Relaxed structures: PdMoP2

One point defect at a time was put into PdMoP2: Pd vacancy; P-on-Pd antisite. The perfect cell has 32 atoms. Its lattice was held, and the atoms relaxed.

PdMoP2 (P63/mmc), relaxed in r2SCAN (VASP):
{"group": "P6_3/mmc", "cell": {"a": 3.424, "c": 11.879}, "sites": [["Mo", "2b", 0, 0, 0.25], ["P", "4f", "1/3", "2/3", 0.1275], ["Pd", "2a", 0, 0, 0]]}

PdMoP2 (P63/mmc), relaxed in PBEsol (VASP):
{"group": "P6_3/mmc", "cell": {"a": 3.4, "c": 11.772}, "sites": [["Mo", "2b", 0, 0, 0.25], ["P", "4f", "1/3", "2/3", 0.1263], ["Pd", "2a", 0, 0, 0]]}

A neutral Pd vacancy in PdMoP2 (P63/mmc), 32-atom cell, relaxed in r2SCAN (VASP):
{"group": "P-3m1", "cell": {"a": 6.848, "c": 11.879}, "sites": [["Mo", "2c", 0, 0, 0.2474], ["Mo", "6i", 0.0062, 0.5031, 0.249], ["P", "2d", "1/3", "2/3", 0.6313], ["P", "2d", "1/3", "2/3", 0.8701], ["P", "6i", 0.1655, 0.3309, 0.1244], ["P", "6i", 0.1666, 0.3331, 0.3721], ["Pd", "1b", 0, 0, 0.5], ["Pd", "3e", 0, 0.5, 0], ["Pd", "3f", 0, 0.5, 0.5]]}

A neutral Pd vacancy in PdMoP2 (P63/mmc), 32-atom cell, relaxed in PBEsol (VASP):
{"group": "P-3m1", "cell": {"a": 6.8, "c": 11.772}, "sites": [["Mo", "2c", 0, 0, 0.2476], ["Mo", "6i", 0.0074, 0.5037, 0.2488], ["P", "2d", "1/3", "2/3", 0.6306], ["P", "2d", "1/3", "2/3", 0.8709], ["P", "6i", 0.1643, 0.3286, 0.1223], ["P", "6i", 0.1667, 0.3334, 0.3736], ["Pd", "1b", 0, 0, 0.5], ["Pd", "3e", 0, 0.5, 0], ["Pd", "3f", 0, 0.5, 0.5]]}

A neutral P-on-Pd antisite in PdMoP2 (P63/mmc), 32-atom cell, relaxed in r2SCAN (VASP):
{"group": "P-3m1", "cell": {"a": 6.848, "c": 11.879}, "sites": [["Mo", "2c", 0, 0, 0.2554], ["Mo", "6i", 0.0011, 0.5006, 0.7519], ["P", "1a", 0, 0, 0], ["P", "2d", "1/3", "2/3", 0.6286], ["P", "2d", "1/3", "2/3", 0.8745], ["P", "6i", 0.1634, 0.3269, 0.1263], ["P", "6i", 0.1677, 0.3354, 0.3728], ["Pd", "1b", 0, 0, 0.5], ["Pd", "3e", 0, 0.5, 0], ["Pd", "3f", 0, 0.5, 0.5]]}

A neutral P-on-Pd antisite in PdMoP2 (P63/mmc), 32-atom cell, relaxed in PBEsol (VASP):
{"group": "P-3m1", "cell": {"a": 6.8, "c": 11.772}, "sites": [["Mo", "2c", 0, 0, 0.2553], ["Mo", "6i", 0.0011, 0.5005, 0.7517], ["P", "1a", 0, 0, 0], ["P", "2d", "1/3", "2/3", 0.6271], ["P", "2d", "1/3", "2/3", 0.8757], ["P", "6i", 0.1635, 0.3269, 0.125], ["P", "6i", 0.1677, 0.3354, 0.3741], ["Pd", "1b", 0, 0, 0.5], ["Pd", "3e", 0, 0.5, 0], ["Pd", "3f", 0, 0.5, 0.5]]}
